Relaxed structures: Ce2Pd4CuGa3

In Ce2Pd4CuGa3, a fraction x of the Cu atoms was replaced by Pt. Every composition used one cell of 20 atoms with 2 of these sites, and the atoms and the lattice relaxed.

Ce2Pd4PtGa3 (P-4m2), spin-polarized, relaxed in PBEsol (VASP):
{"group": "P-4m2", "cell": {"a": 3.96, "c": 11.629}, "sites": [["Ce", "2g", 0, 0.5, 0.7328], ["Ga", "1d", 0, 0, 0.5], ["Ga", "2g", 0, 0.5, 0.1294], ["Pd", "1a", 0, 0, 0], ["Pd", "1b", 0.5, 0.5, 0], ["Pd", "2g", 0, 0.5, 0.3408], ["Pt", "1c", 0.5, 0.5, 0.5]]}
